Relaxed structures: BaIrP

In BaIrP, one P atom in 8 was replaced by B, S or Se. All runs used one cell of 24 atoms, in which the atoms and the lattice relaxed.

BaIrP (P213), relaxed in r2SCAN:
{"group": "P2_13", "cell": {"a": 6.501}, "sites": [["Ba", "4a", 0.1202, 0.1202, 0.1202], ["Ir", "4a", 0.1526, 0.3474, 0.6526], ["P", "4a", 0.0972, 0.5972, 0.9028]]}

BaIrP (P213), relaxed in PBEsol:
{"group": "P2_13", "cell": {"a": 6.443}, "sites": [["Ba", "4a", 0.1209, 0.1209, 0.1209], ["Ir", "4a", 0.1535, 0.3465, 0.6535], ["P", "4a", 0.0963, 0.5963, 0.9037]]}

BaIrP (P213), relaxed in HISS:
{"group": "P2_13", "cell": {"a": 6.463}, "sites": [["Ba", "4a", 0.1197, 0.1197, 0.1197], ["Ir", "4a", 0.1519, 0.3481, 0.6519], ["P", "4a", 0.0987, 0.5987, 0.9013]]}

BaIrP (P213), relaxed in HSE06:
{"group": "P2_13", "cell": {"a": 6.478}, "sites": [["Ba", "4a", 0.12, 0.12, 0.12], ["Ir", "4a", 0.1522, 0.3478, 0.6522], ["P", "4a", 0.0981, 0.5981, 0.9019]]}

B substituting for P in BaIrP (P213), 1 in 8, relaxed in r2SCAN:
{"group": "R3", "cell": {"a": 9.102, "c": 22.599}, "sites": [["B", "3a", 0, 0, 0.198], ["Ba", "3a", 0, 0, 0.0601], ["Ba", "3a", 0, 0, 0.5598], ["Ba", "9b", 0.0053, 0.2504, 0.8136], ["Ba", "9b", 0.0098, 0.2566, 0.3133], ["Ir", "3a", 0, 0, 0.4261], ["Ir", "3a", 0, 0, 0.9234], ["Ir", "9b", 0.0361, 0.7856, 0.1923], ["Ir", "9b", 0.0364, 0.7664, 0.6922], ["P", "3a", 0, 0, 0.701], ["P", "9b", 0.0938, 0.6962, 0.5987], ["P", "9b", 0.1036, 0.7123, 0.1004]]}

B substituting for P in BaIrP (P213), 1 in 8, relaxed in PBEsol:
{"group": "R3", "cell": {"a": 9.018, "c": 22.379}, "sites": [["B", "3a", 0, 0, 0.1987], ["Ba", "3a", 0, 0, 0.0603], ["Ba", "3a", 0, 0, 0.56], ["Ba", "9b", 0.0043, 0.2497, 0.8134], ["Ba", "9b", 0.0091, 0.2561, 0.3132], ["Ir", "3a", 0, 0, 0.4258], ["Ir", "3a", 0, 0, 0.9229], ["Ir", "9b", 0.0371, 0.7867, 0.1925], ["Ir", "9b", 0.0376, 0.7668, 0.6923], ["P", "3a", 0, 0, 0.7014], ["P", "9b", 0.094, 0.697, 0.5985], ["P", "9b", 0.1042, 0.7135, 0.1005]]}

B substituting for P in BaIrP (P213), 1 in 8, relaxed in HISS:
{"group": "R3", "cell": {"a": 9.037, "c": 22.531}, "sites": [["B", "3a", 0, 0, 0.1964], ["Ba", "3a", 0, 0, 0.0598], ["Ba", "3a", 0, 0, 0.5598], ["Ba", "9b", 0.0052, 0.2499, 0.8135], ["Ba", "9b", 0.0113, 0.2584, 0.3135], ["Ir", "3a", 0, 0, 0.4267], ["Ir", "3a", 0, 0, 0.9238], ["Ir", "9b", 0.0356, 0.7653, 0.6922], ["Ir", "9b", 0.0356, 0.7847, 0.192], ["P", "3a", 0, 0, 0.7002], ["P", "9b", 0.0922, 0.693, 0.5994], ["P", "9b", 0.1036, 0.7127, 0.1005]]}

B substituting for P in BaIrP (P213), 1 in 8, relaxed in HSE06:
{"group": "R3", "cell": {"a": 9.06, "c": 22.554}, "sites": [["B", "3a", 0, 0, 0.1971], ["Ba", "3a", 0, 0, 0.0599], ["Ba", "3a", 0, 0, 0.5598], ["Ba", "9b", 0.0051, 0.2501, 0.8135], ["Ba", "9b", 0.0107, 0.2577, 0.3134], ["Ir", "3a", 0, 0, 0.4265], ["Ir", "3a", 0, 0, 0.9236], ["Ir", "9b", 0.0357, 0.7853, 0.1922], ["Ir", "9b", 0.036, 0.7657, 0.6922], ["P", "3a", 0, 0, 0.7005], ["P", "9b", 0.0927, 0.694, 0.5991], ["P", "9b", 0.1037, 0.7127, 0.1005]]}

S substituting for P in BaIrP (P213), 1 in 8, relaxed in r2SCAN:
{"group": "R3", "cell": {"a": 9.214, "c": 22.359}, "sites": [["Ba", "3a", 0, 0, 0.0632], ["Ba", "3a", 0, 0, 0.56], ["Ba", "9b", 0.0036, 0.2512, 0.8129], ["Ba", "9b", 0.0053, 0.2522, 0.3124], ["Ir", "3a", 0, 0, 0.4229], ["Ir", "3a", 0, 0, 0.9237], ["Ir", "9b", 0.036, 0.7655, 0.1921], ["Ir", "9b", 0.0372, 0.7685, 0.6921], ["P", "3a", 0, 0, 0.7017], ["P", "9b", 0.1026, 0.7035, 0.0994], ["P", "9b", 0.1039, 0.7047, 0.5995], ["S", "3a", 0, 0, 0.2035]]}

S substituting for P in BaIrP (P213), 1 in 8, relaxed in PBEsol:
{"group": "R3", "cell": {"a": 9.127, "c": 22.164}, "sites": [["Ba", "3a", 0, 0, 0.0634], ["Ba", "3a", 0, 0, 0.5603], ["Ba", "9b", 0.0023, 0.2505, 0.8127], ["Ba", "9b", 0.0043, 0.2519, 0.3124], ["Ir", "3a", 0, 0, 0.4227], ["Ir", "3a", 0, 0, 0.9231], ["Ir", "9b", 0.0368, 0.7678, 0.1923], ["Ir", "9b", 0.0383, 0.7691, 0.6922], ["P", "3a", 0, 0, 0.7021], ["P", "9b", 0.1032, 0.7051, 0.0993], ["P", "9b", 0.104, 0.7057, 0.5992], ["S", "3a", 0, 0, 0.2038]]}

S substituting for P in BaIrP (P213), 1 in 8, relaxed in HISS:
{"group": "R3", "cell": {"a": 9.161, "c": 22.212}, "sites": [["Ba", "3a", 0, 0, 0.0628], ["Ba", "3a", 0, 0, 0.5597], ["Ba", "9b", 0.0037, 0.2509, 0.8129], ["Ba", "9b", 0.0062, 0.2528, 0.3126], ["Ir", "3a", 0, 0, 0.4235], ["Ir", "3a", 0, 0, 0.9239], ["Ir", "9b", 0.0346, 0.7661, 0.192], ["Ir", "9b", 0.0364, 0.7681, 0.6919], ["P", "3a", 0, 0, 0.7009], ["P", "9b", 0.1015, 0.7016, 0.0997], ["P", "9b", 0.1024, 0.7022, 0.5997], ["S", "3a", 0, 0, 0.2027]]}

S substituting for P in BaIrP (P213), 1 in 8, relaxed in HSE06:
{"group": "R3", "cell": {"a": 9.18, "c": 22.268}, "sites": [["Ba", "3a", 0, 0, 0.063], ["Ba", "3a", 0, 0, 0.5598], ["Ba", "9b", 0.0034, 0.2508, 0.8129], ["Ba", "9b", 0.0057, 0.2525, 0.3126], ["Ir", "3a", 0, 0, 0.4233], ["Ir", "3a", 0, 0, 0.9238], ["Ir", "9b", 0.0352, 0.7663, 0.192], ["Ir", "9b", 0.0368, 0.7683, 0.692], ["P", "3a", 0, 0, 0.7012], ["P", "9b", 0.102, 0.7024, 0.0996], ["P", "9b", 0.1029, 0.7031, 0.5996], ["S", "3a", 0, 0, 0.203]]}

Se substituting for P in BaIrP (P213), 1 in 8, relaxed in r2SCAN:
{"group": "R3", "cell": {"a": 9.263, "c": 22.438}, "sites": [["Ba", "3a", 0, 0, 0.0617], ["Ba", "3a", 0, 0, 0.5604], ["Ba", "9b", 0.0045, 0.2529, 0.3131], ["Ba", "9b", 0.0059, 0.2536, 0.8131], ["Ir", "3a", 0, 0, 0.4216], ["Ir", "3a", 0, 0, 0.9243], ["Ir", "9b", 0.0368, 0.769, 0.692], ["Ir", "9b", 0.0377, 0.7538, 0.1916], ["P", "3a", 0, 0, 0.7019], ["P", "9b", 0.1024, 0.6998, 0.0984], ["P", "9b", 0.1075, 0.7079, 0.6003], ["Se", "3a", 0, 0, 0.2044]]}

Se substituting for P in BaIrP (P213), 1 in 8, relaxed in PBEsol:
{"group": "R3", "cell": {"a": 9.177, "c": 22.243}, "sites": [["Ba", "3a", 0, 0, 0.0619], ["Ba", "3a", 0, 0, 0.5607], ["Ba", "9b", 0.0034, 0.2525, 0.3131], ["Ba", "9b", 0.0046, 0.2529, 0.8129], ["Ir", "3a", 0, 0, 0.4214], ["Ir", "3a", 0, 0, 0.9237], ["Ir", "9b", 0.038, 0.7697, 0.6922], ["Ir", "9b", 0.0387, 0.7561, 0.1918], ["P", "3a", 0, 0, 0.7023], ["P", "9b", 0.1029, 0.7013, 0.0983], ["P", "9b", 0.1077, 0.7089, 0.6], ["Se", "3a", 0, 0, 0.2048]]}

Se substituting for P in BaIrP (P213), 1 in 8, relaxed in HISS:
{"group": "R3", "cell": {"a": 9.211, "c": 22.283}, "sites": [["Ba", "3a", 0, 0, 0.0613], ["Ba", "3a", 0, 0, 0.56], ["Ba", "9b", 0.0051, 0.2533, 0.3133], ["Ba", "9b", 0.0058, 0.2532, 0.813], ["Ir", "3a", 0, 0, 0.4223], ["Ir", "3a", 0, 0, 0.9245], ["Ir", "9b", 0.036, 0.7685, 0.6919], ["Ir", "9b", 0.0363, 0.7552, 0.1915], ["P", "3a", 0, 0, 0.7011], ["P", "9b", 0.1013, 0.6978, 0.0988], ["P", "9b", 0.106, 0.7053, 0.6004], ["Se", "3a", 0, 0, 0.2039]]}

Se substituting for P in BaIrP (P213), 1 in 8, relaxed in HSE06:
{"group": "R3", "cell": {"a": 9.23, "c": 22.344}, "sites": [["Ba", "3a", 0, 0, 0.0615], ["Ba", "3a", 0, 0, 0.5602], ["Ba", "9b", 0.0047, 0.253, 0.3133], ["Ba", "9b", 0.0056, 0.2532, 0.813], ["Ir", "3a", 0, 0, 0.4221], ["Ir", "3a", 0, 0, 0.9244], ["Ir", "9b", 0.0364, 0.7687, 0.692], ["Ir", "9b", 0.0369, 0.7551, 0.1916], ["P", "3a", 0, 0, 0.7014], ["P", "9b", 0.1017, 0.6986, 0.0987], ["P", "9b", 0.1065, 0.7063, 0.6003], ["Se", "3a", 0, 0, 0.204]]}
